Relaxed structures: SrCaZrVO6

In SrCaZrVO6, every Ca atom was replaced by Mg, Ba or Pb. Each began in the structure of SrCaZrVO6, and the atoms and the lattice relaxed within its symmetry.

SrCaZrVO6 (F-43m), spin-polarized, unstable to distortion according to a learned potential, relaxed in r2SCAN (VASP):
{"group": "F-43m", "cell": {"a": 7.941}, "sites": [["Ca", "4d", 0.25, 0.25, 0.75], ["O", "24f", 0, 0, 0.2595], ["Sr", "4c", 0.25, 0.25, 0.25], ["V", "4b", 0, 0, 0.5], ["Zr", "4a", 0, 0, 0]]}

SrCaZrVO6 (F-43m), spin-polarized, unstable to distortion according to a learned potential, relaxed in PBEsol (Quantum ESPRESSO):
{"group": "F-43m", "cell": {"a": 7.9}, "sites": [["Ca", "4d", 0.25, 0.25, 0.75], ["O", "24f", 0, 0, 0.2598], ["Sr", "4c", 0.25, 0.25, 0.25], ["V", "4b", 0, 0, 0.5], ["Zr", "4a", 0, 0, 0]]}

SrMgZrVO6 (F-43m), spin-polarized, unstable to distortion according to a learned potential, relaxed in PBEsol (Quantum ESPRESSO):
{"group": "F-43m", "cell": {"a": 7.868}, "sites": [["Mg", "4d", 0.25, 0.25, 0.75], ["O", "24f", 0, 0, 0.2602], ["Sr", "4c", 0.25, 0.25, 0.25], ["V", "4b", 0, 0, 0.5], ["Zr", "4a", 0, 0, 0]]}

SrBaZrVO6 (F-43m), spin-polarized, relaxed in PBEsol (Quantum ESPRESSO):
{"group": "F-43m", "cell": {"a": 8.017}, "sites": [["Ba", "4d", 0.25, 0.25, 0.75], ["O", "24f", 0, 0, 0.2597], ["Sr", "4c", 0.25, 0.25, 0.25], ["V", "4b", 0, 0, 0.5], ["Zr", "4a", 0, 0, 0]]}

SrPbZrVO6 (F-43m), spin-polarized, unstable to distortion according to a learned potential, relaxed in PBEsol (Quantum ESPRESSO):
{"group": "F-43m", "cell": {"a": 7.962}, "sites": [["O", "24f", 0, 0, 0.26], ["Pb", "4d", 0.25, 0.25, 0.75], ["Sr", "4c", 0.25, 0.25, 0.25], ["V", "4b", 0, 0, 0.5], ["Zr", "4a", 0, 0, 0]]}

SrPbZrVO6 (F-43m), held on the lattice of SrCaZrVO6, spin-polarized, relaxed in r2SCAN (VASP):
{"group": "F-43m", "cell": {"a": 7.941}, "sites": [["O", "24f", 0, 0, 0.2598], ["Pb", "4d", 0.25, 0.25, 0.75], ["Sr", "4c", 0.25, 0.25, 0.25], ["V", "4b", 0, 0, 0.5], ["Zr", "4a", 0, 0, 0]]}

SrPbZrVO6 (F-43m), held on the lattice of SrCaZrVO6, spin-polarized, relaxed in PBEsol (Quantum ESPRESSO):
{"group": "F-43m", "cell": {"a": 7.9}, "sites": [["O", "24f", 0, 0, 0.2601], ["Pb", "4d", 0.25, 0.25, 0.75], ["Sr", "4c", 0.25, 0.25, 0.25], ["V", "4b", 0, 0, 0.5], ["Zr", "4a", 0, 0, 0]]}
